Relaxed structures: HfNb2CN2

Shear strain was applied to HfNb2CN2 between [1-100] and [0001]. The strain is the decrease of the right angle between them, in hundredths of a radian. Only the atoms relaxed in the strained cells.

HfNb2CN2 (P3m1), +2.25% shear strain between [1-100] and [0001], relaxed in r2SCAN:
{"group": "Cm", "cell": {"a": 5.488, "b": 3.168, "c": 7.759, "beta": 91.29}, "sites": [["C", "2a", 0.167, 0.5, 0.3383], ["Hf", "2a", 0.3314, 0, 0.1682], ["N", "2a", 0.3338, 0, 0.6699], ["N", "2a", 0.4988, 0.5, 0.9958], ["Nb", "2a", 0.0021, 0, 0.5018], ["Nb", "2a", 0.1669, 0.5, 0.826]]}

HfNb2CN2 (P3m1), +2.25% shear strain between [1-100] and [0001], relaxed in PBEsol:
{"group": "Cm", "cell": {"a": 5.451, "b": 3.147, "c": 7.706, "beta": 91.29}, "sites": [["C", "2a", 0.1668, 0.5, 0.3391], ["Hf", "2a", 0.3315, 0, 0.1675], ["N", "2a", 0.3338, 0, 0.6695], ["N", "2a", 0.4992, 0.5, 0.9947], ["Nb", "2a", 0.0016, 0, 0.5027], ["Nb", "2a", 0.1672, 0.5, 0.8266]]}

HfNb2CN2 (P3m1), +4.5% shear strain between [1-100] and [0001], relaxed in r2SCAN:
{"group": "Cm", "cell": {"a": 5.489, "b": 3.168, "c": 7.76, "beta": 92.58}, "sites": [["C", "2a", 0.1675, 0.5, 0.3382], ["Hf", "2a", 0.3295, 0, 0.1684], ["N", "2a", 0.3344, 0, 0.6699], ["N", "2a", 0.4974, 0.5, 0.996], ["Nb", "2a", 0.0048, 0, 0.5013], ["Nb", "2a", 0.1664, 0.5, 0.8263]]}

HfNb2CN2 (P3m1), +4.5% shear strain between [1-100] and [0001], relaxed in PBEsol:
{"group": "Cm", "cell": {"a": 5.452, "b": 3.147, "c": 7.707, "beta": 92.58}, "sites": [["C", "2a", 0.167, 0.5, 0.3391], ["Hf", "2a", 0.3298, 0, 0.1677], ["N", "2a", 0.3343, 0, 0.6695], ["N", "2a", 0.4981, 0.5, 0.9947], ["Nb", "2a", 0.0036, 0, 0.5023], ["Nb", "2a", 0.1672, 0.5, 0.8267]]}

HfNb2CN2 (P3m1), +6.75% shear strain between [1-100] and [0001], relaxed in r2SCAN:
{"group": "Cm", "cell": {"a": 5.491, "b": 3.168, "c": 7.763, "beta": 93.87}, "sites": [["C", "2a", 0.1681, 0.5, 0.338], ["Hf", "2a", 0.3277, 0, 0.1687], ["N", "2a", 0.3349, 0, 0.6699], ["N", "2a", 0.496, 0.5, 0.9961], ["Nb", "2a", 0.0073, 0, 0.5006], ["Nb", "2a", 0.166, 0.5, 0.8265]]}

HfNb2CN2 (P3m1), +6.75% shear strain between [1-100] and [0001], relaxed in PBEsol:
{"group": "Cm", "cell": {"a": 5.454, "b": 3.147, "c": 7.71, "beta": 93.87}, "sites": [["C", "2a", 0.1674, 0.5, 0.3389], ["Hf", "2a", 0.3281, 0, 0.168], ["N", "2a", 0.3347, 0, 0.6695], ["N", "2a", 0.4971, 0.5, 0.9949], ["Nb", "2a", 0.0058, 0, 0.5017], ["Nb", "2a", 0.167, 0.5, 0.8269]]}
